Relaxed structures: SrCa

In SrCa, every Sr atom was replaced by Na, Ba, La or Eu. Each began in the structure of SrCa, and the atoms and the lattice relaxed within its symmetry.

NaCa (P4/mmm), relaxed in PBEsol (VASP):
{"group": "P4/mmm", "cell": {"a": 3.843, "c": 5.167}, "sites": [["Ca", "1d", 0.5, 0.5, 0.5], ["Na", "1a", 0, 0, 0]]}

NaCa (P4/mmm), relaxed in r2SCAN (VASP):
{"group": "P4/mmm", "cell": {"a": 3.937, "c": 5.187}, "sites": [["Ca", "1d", 0.5, 0.5, 0.5], ["Na", "1a", 0, 0, 0]]}

BaCa (Pm-3m), relaxed in PBEsol (VASP):
{"group": "Pm-3m", "cell": {"a": 4.626}, "sites": [["Ba", "1a", 0, 0, 0], ["Ca", "1b", 0.5, 0.5, 0.5]]}

BaCa (Pm-3m), relaxed in PBE (CP2K):
{"group": "Pm-3m", "cell": {"a": 4.73}, "sites": [["Ba", "1a", 0, 0, 0], ["Ca", "1b", 0.5, 0.5, 0.5]]}

LaCa (P4/mmm), unstable to distortion according to a learned potential, relaxed in PBEsol (VASP):
{"group": "P4/mmm", "cell": {"a": 3.613, "c": 5.683}, "sites": [["Ca", "1d", 0.5, 0.5, 0.5], ["La", "1a", 0, 0, 0]]}

LaCa (P4/mmm), unstable to distortion according to a learned potential, relaxed in r2SCAN (VASP):
{"group": "P4/mmm", "cell": {"a": 3.695, "c": 5.879}, "sites": [["Ca", "1d", 0.5, 0.5, 0.5], ["La", "1a", 0, 0, 0]]}

LaCa (P4/mmm), unstable to distortion according to a learned potential, relaxed in PBE (SIESTA):
{"group": "P4/mmm", "cell": {"a": 3.7, "c": 5.739}, "sites": [["Ca", "1d", 0.5, 0.5, 0.5], ["La", "1a", 0, 0, 0]]}

EuCa (P4/mmm), spin-polarized, not the ground state, relaxed in r2SCAN (VASP):
{"group": "P4/mmm", "cell": {"a": 3.811, "c": 5.977}, "sites": [["Ca", "1d", 0.5, 0.5, 0.5], ["Eu", "1a", 0, 0, 0]]}

NaCa (P4/mmm), held on the lattice of SrCa, relaxed in PBEsol (VASP):
{"group": "P4/mmm", "cell": {"a": 4.042, "c": 5.637}, "sites": [["Ca", "1d", 0.5, 0.5, 0.5], ["Na", "1a", 0, 0, 0]]}

NaCa (P4/mmm), held on the lattice of SrCa, relaxed in r2SCAN (VASP):
{"group": "P4/mmm", "cell": {"a": 4.135, "c": 5.834}, "sites": [["Ca", "1d", 0.5, 0.5, 0.5], ["Na", "1a", 0, 0, 0]]}
